Relaxed structures: GeSi3

In GeSi3, one Si atom in 27 (site 5 of 9) was replaced by Mg, P or As. All runs used one cell of 36 atoms, in which the atoms and the lattice relaxed.

GeSi3 (P3m1), relaxed in r2SCAN (VASP):
{"group": "P3m1", "cell": {"a": 3.883, "c": 19.006}, "sites": [["Ge", "1a", 0, 0, 0.2492], ["Ge", "1a", 0, 0, 0.7514], ["Ge", "1c", "2/3", "1/3", 0.5825], ["Si", "1a", 0, 0, 0.3756], ["Si", "1a", 0, 0, 0.8779], ["Si", "1b", "1/3", "2/3", 0.0422], ["Si", "1b", "1/3", "2/3", 0.4159], ["Si", "1b", "1/3", "2/3", 0.5396], ["Si", "1b", "1/3", "2/3", 0.9182], ["Si", "1c", "2/3", "1/3", 0.0827], ["Si", "1c", "2/3", "1/3", 0.2063], ["Si", "1c", "2/3", "1/3", 0.7086]]}

GeSi3 (P3m1), relaxed in PBE (VASP):
{"group": "P3m1", "cell": {"a": 3.912, "c": 19.146}, "sites": [["Ge", "1a", 0, 0, 0.2483], ["Ge", "1a", 0, 0, 0.7509], ["Ge", "1b", "1/3", "2/3", 0.4176], ["Si", "1a", 0, 0, 0.1216], ["Si", "1a", 0, 0, 0.6243], ["Si", "1b", "1/3", "2/3", 0.2913], ["Si", "1b", "1/3", "2/3", 0.7941], ["Si", "1b", "1/3", "2/3", 0.9175], ["Si", "1c", "2/3", "1/3", 0.0815], ["Si", "1c", "2/3", "1/3", 0.4608], ["Si", "1c", "2/3", "1/3", 0.5842], ["Si", "1c", "2/3", "1/3", 0.9578]]}

Mg substituting for Si (site 5 of 9) in GeSi3 (P3m1), 1 in 27, spin-polarized, relaxed in r2SCAN (VASP):
{"group": "P31m", "cell": {"a": 6.766, "c": 19.085}, "sites": [["Ge", "1a", 0, 0, 0.2399], ["Ge", "1a", 0, 0, 0.7525], ["Ge", "2b", "1/3", "2/3", 0.2487], ["Ge", "2b", "1/3", "2/3", 0.7517], ["Ge", "3c", 0, 0.3312, 0.5841], ["Mg", "1a", 0, 0, 0.3746], ["Si", "1a", 0, 0, 0.8784], ["Si", "2b", "1/3", "2/3", 0.3761], ["Si", "2b", "1/3", "2/3", 0.8782], ["Si", "3c", 0, 0.3322, 0.7099], ["Si", "3c", 0, 0.335, 0.2046], ["Si", "3c", 0, 0.3354, 0.081], ["Si", "3c", 0, 0.6431, 0.4188], ["Si", "3c", 0, 0.6637, 0.5408], ["Si", "3c", 0, 0.667, 0.9177], ["Si", "3c", 0, 0.668, 0.0415]]}

Mg substituting for Si (site 5 of 9) in GeSi3 (P3m1), 1 in 27, spin-polarized, relaxed in PBE (VASP):
{"group": "P31m", "cell": {"a": 6.817, "c": 19.218}, "sites": [["Ge", "1a", 0, 0, 0.2471], ["Ge", "1a", 0, 0, 0.7597], ["Ge", "2b", "1/3", "2/3", 0.248], ["Ge", "2b", "1/3", "2/3", 0.7513], ["Ge", "3c", 0, 0.331, 0.4162], ["Mg", "1a", 0, 0, 0.6246], ["Si", "1a", 0, 0, 0.1211], ["Si", "2b", "1/3", "2/3", 0.1213], ["Si", "2b", "1/3", "2/3", 0.6237], ["Si", "3c", 0, 0.3321, 0.2901], ["Si", "3c", 0, 0.3349, 0.7958], ["Si", "3c", 0, 0.3352, 0.9191], ["Si", "3c", 0, 0.643, 0.5816], ["Si", "3c", 0, 0.6635, 0.4598], ["Si", "3c", 0, 0.667, 0.082], ["Si", "3c", 0, 0.668, 0.9584]]}

P substituting for Si (site 5 of 9) in GeSi3 (P3m1), 1 in 27, spin-polarized, relaxed in r2SCAN (VASP):
{"group": "P31m", "cell": {"a": 6.713, "c": 18.971}, "sites": [["Ge", "1a", 0, 0, 0.2489], ["Ge", "1a", 0, 0, 0.7512], ["Ge", "2b", "1/3", "2/3", 0.2485], ["Ge", "2b", "1/3", "2/3", 0.7508], ["Ge", "3c", 0, 0.3344, 0.4181], ["P", "1a", 0, 0, 0.6236], ["Si", "1a", 0, 0, 0.1221], ["Si", "2b", "1/3", "2/3", 0.122], ["Si", "2b", "1/3", "2/3", 0.6252], ["Si", "3c", 0, 0.3322, 0.9167], ["Si", "3c", 0, 0.3339, 0.2916], ["Si", "3c", 0, 0.3349, 0.7931], ["Si", "3c", 0, 0.6663, 0.9573], ["Si", "3c", 0, 0.6666, 0.0816], ["Si", "3c", 0, 0.668, 0.5843], ["Si", "3c", 0, 0.6689, 0.461]]}

P substituting for Si (site 5 of 9) in GeSi3 (P3m1), 1 in 27, spin-polarized, relaxed in PBE (VASP):
{"group": "P31m", "cell": {"a": 6.77, "c": 19.097}, "sites": [["Ge", "1a", 0, 0, 0.2483], ["Ge", "1a", 0, 0, 0.7513], ["Ge", "2b", "1/3", "2/3", 0.2492], ["Ge", "2b", "1/3", "2/3", 0.7517], ["Ge", "3c", 0, 0.3345, 0.5817], ["P", "1a", 0, 0, 0.3763], ["Si", "1a", 0, 0, 0.8784], ["Si", "2b", "1/3", "2/3", 0.3751], ["Si", "2b", "1/3", "2/3", 0.8785], ["Si", "3c", 0, 0.3322, 0.0831], ["Si", "3c", 0, 0.3339, 0.7085], ["Si", "3c", 0, 0.3351, 0.2066], ["Si", "3c", 0, 0.6662, 0.0428], ["Si", "3c", 0, 0.6666, 0.9186], ["Si", "3c", 0, 0.668, 0.4155], ["Si", "3c", 0, 0.6688, 0.5386]]}

As substituting for Si (site 5 of 9) in GeSi3 (P3m1), 1 in 27, spin-polarized, relaxed in r2SCAN (VASP):
{"group": "P31m", "cell": {"a": 6.732, "c": 19.018}, "sites": [["As", "1a", 0, 0, 0.376], ["Ge", "1a", 0, 0, 0.2444], ["Ge", "1a", 0, 0, 0.7517], ["Ge", "2b", "1/3", "2/3", 0.2488], ["Ge", "2b", "1/3", "2/3", 0.7517], ["Ge", "3c", 0, 0.3334, 0.5829], ["Si", "1a", 0, 0, 0.878], ["Si", "2b", "1/3", "2/3", 0.3747], ["Si", "2b", "1/3", "2/3", 0.878], ["Si", "3c", 0, 0.3333, 0.0822], ["Si", "3c", 0, 0.3333, 0.7091], ["Si", "3c", 0, 0.3363, 0.2056], ["Si", "3c", 0, 0.6566, 0.4174], ["Si", "3c", 0, 0.6667, 0.9181], ["Si", "3c", 0, 0.6668, 0.0421], ["Si", "3c", 0, 0.667, 0.5403]]}

As substituting for Si (site 5 of 9) in GeSi3 (P3m1), 1 in 27, spin-polarized, relaxed in PBE (VASP):
{"group": "P31m", "cell": {"a": 6.788, "c": 19.153}, "sites": [["As", "1a", 0, 0, 0.3757], ["Ge", "1a", 0, 0, 0.2434], ["Ge", "1a", 0, 0, 0.752], ["Ge", "2b", "1/3", "2/3", 0.2488], ["Ge", "2b", "1/3", "2/3", 0.752], ["Ge", "3c", 0, 0.6665, 0.5828], ["Si", "1a", 0, 0, 0.8786], ["Si", "2b", "1/3", "2/3", 0.3751], ["Si", "2b", "1/3", "2/3", 0.8786], ["Si", "3c", 0, 0.3331, 0.54], ["Si", "3c", 0, 0.3332, 0.0422], ["Si", "3c", 0, 0.3333, 0.9183], ["Si", "3c", 0, 0.3439, 0.4174], ["Si", "3c", 0, 0.6634, 0.2051], ["Si", "3c", 0, 0.6666, 0.082], ["Si", "3c", 0, 0.6667, 0.7093]]}
